Relaxed structures: MgNi2In

In MgNi2In, every Ni atom was replaced by Rh or Ir. Each began in the structure of MgNi2In, and the atoms and the lattice relaxed within its symmetry.

MgNi2In (Fm-3m), relaxed in TM (VASP):
{"group": "Fm-3m", "cell": {"a": 6.091}, "sites": [["In", "4b", 0, 0, 0.5], ["Mg", "4a", 0, 0, 0], ["Ni", "8c", 0.25, 0.25, 0.25]]}

MgNi2In (Fm-3m), relaxed in r2SCAN+rVV10 (our DFT code):
{"group": "Fm-3m", "cell": {"a": 6.095}, "sites": [["In", "4b", 0, 0, 0.5], ["Mg", "4a", 0, 0, 0], ["Ni", "8c", 0.25, 0.25, 0.25]]}

MgNi2In (Fm-3m), relaxed in vdW-DF (SIESTA):
{"group": "Fm-3m", "cell": {"a": 6.24}, "sites": [["In", "4b", 0, 0, 0.5], ["Mg", "4a", 0, 0, 0], ["Ni", "8c", 0.25, 0.25, 0.25]]}

MgRh2In (Fm-3m), relaxed in TM (VASP):
{"group": "Fm-3m", "cell": {"a": 6.282}, "sites": [["In", "4b", 0, 0, 0.5], ["Mg", "4a", 0, 0, 0], ["Rh", "8c", 0.25, 0.25, 0.25]]}

MgIr2In (Fm-3m), relaxed in vdW-DF (SIESTA):
{"group": "Fm-3m", "cell": {"a": 6.45}, "sites": [["In", "4b", 0, 0, 0.5], ["Ir", "8c", 0.25, 0.25, 0.25], ["Mg", "4a", 0, 0, 0]]}

MgRh2In (Fm-3m), held on the lattice of MgNi2In, relaxed in r2SCAN (our DFT code):
{"group": "Fm-3m", "cell": {"a": 6.118}, "sites": [["In", "4b", 0, 0, 0.5], ["Mg", "4a", 0, 0, 0], ["Rh", "8c", 0.25, 0.25, 0.25]]}

MgRh2In (Fm-3m), held on the lattice of MgNi2In, relaxed in PBEsol (our DFT code):
{"group": "Fm-3m", "cell": {"a": 6.097}, "sites": [["In", "4b", 0, 0, 0.5], ["Mg", "4a", 0, 0, 0], ["Rh", "8c", 0.25, 0.25, 0.25]]}

MgRh2In (Fm-3m), held on the lattice of MgNi2In, relaxed in TM (VASP):
{"group": "Fm-3m", "cell": {"a": 6.089}, "sites": [["In", "4b", 0, 0, 0.5], ["Mg", "4a", 0, 0, 0], ["Rh", "8c", 0.25, 0.25, 0.25]]}

MgRh2In (Fm-3m), held on the lattice of MgNi2In, relaxed in r2SCAN+rVV10 (our DFT code):
{"group": "Fm-3m", "cell": {"a": 6.095}, "sites": [["In", "4b", 0, 0, 0.5], ["Mg", "4a", 0, 0, 0], ["Rh", "8c", 0.25, 0.25, 0.25]]}
